Relaxed structures: Mg5Au

One point defect at a time was put into Mg5Au: Mg vacancy (next to 2 Au and 10 Mg); Au-on-Mg antisite (next to 3 Au and 9 Mg). The perfect cell has 24 atoms. Its lattice was held, and the atoms relaxed.

Mg5Au (R32), relaxed in r2SCAN (VASP):
{"group": "R32", "cell": {"a": 5.304, "c": 14.666}, "sites": [["Au", "3a", 0, 0, 0], ["Mg", "6c", 0, 0, 0.3365], ["Mg", "9e", 0, 0.6521, 0.5]]}

A neutral Mg vacancy (next to 2 Au and 10 Mg) in Mg5Au (R32), 24-atom cell, relaxed in r2SCAN (VASP):
23
Lattice="5.3037 3.0621 -4.8888 0 6.1241 4.8888 5.3037 -3.0621 4.8888" pbc="T T T"
Mg 6.095 1.571 -2.474
Mg 6.197 4.494 -2.392
Mg 7.971 1.513 -0.086
Mg 5.292 6.069 -0.065
Mg 2.587 1.51 -0.035
Au 2.699 4.605 0.085
Mg 5.335 2.878 0.198
Mg 6.118 -1.421 2.337
Mg 3.69 0.191 2.412
Mg 6.218 4.745 2.434
Mg 3.551 6.098 2.444
Mg 8.596 3.024 2.477
Mg 3.389 3.111 2.455
Mg 8.779 0.116 2.552
Mg 5.447 2.943 4.69
Au 5.269 6.089 4.804
Au 5.288 -3.035 4.889
Au 2.706 1.437 4.889
Mg 8.006 4.639 4.923
Mg 5.311 -0.022 4.975
Mg 2.705 4.576 4.954
Mg 3.617 3.004 7.281
Mg 6.199 1.631 7.362

A neutral Mg vacancy (next to 2 Au and 10 Mg) in Mg5Au (R32), 24-atom cell, relaxed in PBE (VASP):
23
Lattice="5.3469 3.087 -4.9381 0 6.174 4.9381 5.3469 -3.087 4.9381" pbc="T T T"
Mg 6.157 1.582 -2.495
Mg 6.239 4.544 -2.423
Mg 8.029 1.523 -0.059
Mg 5.338 6.119 -0.052
Mg 2.611 1.522 -0.026
Au 2.712 4.647 0.082
Mg 5.382 2.913 0.185
Mg 6.174 -1.427 2.359
Mg 3.71 0.178 2.44
Mg 8.685 3.05 2.499
Mg 3.438 3.131 2.475
Mg 6.263 4.763 2.463
Mg 3.576 6.153 2.469
Mg 8.842 0.114 2.579
Mg 5.48 2.97 4.753
Au 5.336 -3.068 4.938
Au 2.728 1.449 4.938
Au 5.313 6.149 4.856
Mg 5.36 -0.018 4.997
Mg 2.726 4.61 4.99
Mg 8.07 4.674 4.964
Mg 6.245 1.634 7.433
Mg 3.639 3.043 7.362

A neutral Au-on-Mg antisite (next to 3 Au and 9 Mg) in Mg5Au (R32), 24-atom cell, relaxed in r2SCAN (VASP):
{"group": "R3", "cell": {"a": 10.607, "c": 14.666}, "sites": [["Au", "3a", 0, 0, 0.0038], ["Au", "3a", 0, 0, 0.3309], ["Au", "9b", 0.1753, 0.8119, 0.3331], ["Mg", "3a", 0, 0, 0.663], ["Mg", "9b", 0.0024, 0.6605, 0.1664], ["Mg", "9b", 0.0053, 0.1717, 0.4886], ["Mg", "9b", 0.0189, 0.1715, 0.1741], ["Mg", "9b", 0.1589, 0.3383, 0.6708], ["Mg", "9b", 0.1638, 0.0002, 0.8374], ["Mg", "9b", 0.1639, 0.8121, 0.9971]]}

A neutral Au-on-Mg antisite (next to 3 Au and 9 Mg) in Mg5Au (R32), 24-atom cell, relaxed in PBE (VASP):
{"group": "R3", "cell": {"a": 10.694, "c": 14.814}, "sites": [["Au", "3a", 0, 0, 0.0048], ["Au", "3a", 0, 0, 0.3302], ["Au", "9b", 0.1753, 0.8118, 0.3331], ["Mg", "3a", 0, 0, 0.6633], ["Mg", "9b", 0.0003, 0.1641, 0.8375], ["Mg", "9b", 0.0019, 0.6608, 0.1664], ["Mg", "9b", 0.0052, 0.1712, 0.4888], ["Mg", "9b", 0.0176, 0.1716, 0.1737], ["Mg", "9b", 0.1587, 0.3379, 0.67], ["Mg", "9b", 0.1638, 0.8124, 0.9977]]}
